Relaxed structures: Hf4PtPd

In Hf4PtPd, one Pt atom in 4 was replaced by Al or Zn. All runs used one cell of 24 atoms, in which the atoms and the lattice relaxed.

Hf4PtPd (P4/mmm), relaxed in PBEsol:
{"group": "P4/mmm", "cell": {"a": 3.272, "c": 10.555}, "sites": [["Hf", "2g", 0, 0, 0.3436], ["Hf", "2h", 0.5, 0.5, 0.1588], ["Pd", "1a", 0, 0, 0], ["Pt", "1d", 0.5, 0.5, 0.5]]}

Al substituting for Pt in Hf4PtPd (P4/mmm), 1 in 4, relaxed in r2SCAN:
{"group": "I4/mmm", "cell": {"a": 6.506, "c": 22.032}, "sites": [["Al", "2b", 0, 0, 0.5], ["Hf", "4e", 0, 0, 0.1723], ["Hf", "4e", 0, 0, 0.3302], ["Hf", "8g", 0, 0.5, 0.1716], ["Hf", "16m", 0.2475, 0.2475, 0.0796], ["Pd", "8f", 0.25, 0.25, 0.25], ["Pt", "2a", 0, 0, 0], ["Pt", "4c", 0, 0.5, 0]]}

Al substituting for Pt in Hf4PtPd (P4/mmm), 1 in 4, relaxed in PBEsol:
{"group": "I4/mmm", "cell": {"a": 6.483, "c": 21.678}, "sites": [["Al", "2b", 0, 0, 0.5], ["Hf", "4e", 0, 0, 0.1725], ["Hf", "4e", 0, 0, 0.33], ["Hf", "8g", 0, 0.5, 0.1717], ["Hf", "16m", 0.2476, 0.2476, 0.0798], ["Pd", "8f", 0.25, 0.25, 0.25], ["Pt", "2a", 0, 0, 0], ["Pt", "4c", 0, 0.5, 0]]}

Zn substituting for Pt in Hf4PtPd (P4/mmm), 1 in 4, relaxed in r2SCAN:
{"group": "I4/mmm", "cell": {"a": 6.529, "c": 21.746}, "sites": [["Hf", "4e", 0, 0, 0.1708], ["Hf", "4e", 0, 0, 0.3296], ["Hf", "8g", 0, 0.5, 0.1711], ["Hf", "16m", 0.2497, 0.2497, 0.0786], ["Pd", "8f", 0.25, 0.25, 0.25], ["Pt", "2a", 0, 0, 0], ["Pt", "4c", 0, 0.5, 0], ["Zn", "2b", 0, 0, 0.5]]}

Zn substituting for Pt in Hf4PtPd (P4/mmm), 1 in 4, relaxed in PBEsol:
{"group": "I4/mmm", "cell": {"a": 6.514, "c": 21.325}, "sites": [["Hf", "4e", 0, 0, 0.1708], ["Hf", "4e", 0, 0, 0.3293], ["Hf", "8g", 0, 0.5, 0.1711], ["Hf", "16m", 0.2498, 0.2498, 0.0787], ["Pd", "8f", 0.25, 0.25, 0.25], ["Pt", "2a", 0, 0, 0], ["Pt", "4c", 0, 0.5, 0], ["Zn", "2b", 0, 0, 0.5]]}
